Computed properties of CdNiSeTe (R3m)

CdNiSeTe was built from CdMnSeTe (R3m; itself made from CdMnTe2 by substitution) by replacing Mn by Ni.

How was it computed?
We optimised the atoms and lattice with plane-wave PBEsol in VASP, keeping the symmetry. For comparison we relaxed it with the machine-learned potential PET-OMat-S.

Computing times, on virtual CPUs of a shared server
Method | k-points | One run
PBEsol (VASP) | 11×11×11 | 2.7 min on 1 CPU
revTPSS (VASP) | 11×11×11 | 5.6 min on 4 CPUs
PET-OMat-S | n/a | under 1 s on 1 CPU
One run is the wall time to compute the 4-atom cell from scratch, at fixed geometry with those k-points, plus any analysis of its bands, orbitals and charges, which differs between methods.

The density of states is a broadened average over interpolated bands, and can be 20% or more from the value at the Fermi level itself. The properties listed below are for a state with no moment on Ni. The Fermi velocity is from interpolated bands, which at times puts it 10 to 20% too low.

What does the calculation predict?
Formation energy (eV/atom): PBEsol gives −0.098, PET-OMat-S gives −0.150
Volume per atom (Å³): PBEsol gives 24.30, PET-OMat-S gives 25.66
Bulk modulus (GPa): PET-OMat-S gives 51
Density of states at E_F (states/eV per atom): PBEsol gives 1.00
Mean Fermi velocity (10⁵ m/s): PBEsol gives 3.8

It has no band gap in PBEsol.

What is known of its stability?
At 0 K, PET-OMat-S finds no imaginary vibration in a supercell of 16 atoms.

Where are the atoms?
The crystal is trigonal (R3m). Its primitive cell in POSCAR format:
CdNiSeTe
1.0
0 -1.9795 3.4286
0 -1.9795 -3.4286
7.1597 1.9795 -1.1429
Ni Se Cd Te
1 1 1 1
Direct
0.0156 0.5078 0.5234
0.7289 0.8645 0.5934
0.9688 0.9844 0.9531
0.7867 0.3933 0.18